Relaxed structures: ZrTi3Si4

In ZrTi3Si4, every Ti atom was replaced by V, Nb or Ta. Each began in the structure of ZrTi3Si4, and the atoms and the lattice relaxed within its symmetry.

ZrV3Si4 (Pm), held on the lattice of ZrTi3Si4, relaxed in PBE (GPAW):
{"group": "Pm", "cell": {"a": 5.1, "b": 3.689, "c": 6.674, "beta": 90.6}, "sites": [["Si", "1a", 0.1437, 0, 0.5346], ["Si", "1a", 0.3402, 0, 0.0536], ["Si", "1b", 0.6509, 0.5, 0.9773], ["Si", "1b", 0.86, 0.5, 0.4344], ["V", "1a", 0.8679, 0, 0.1801], ["V", "1b", 0.1318, 0.5, 0.8168], ["V", "1b", 0.3745, 0.5, 0.3243], ["Zr", "1a", 0.631, 0, 0.679]]}
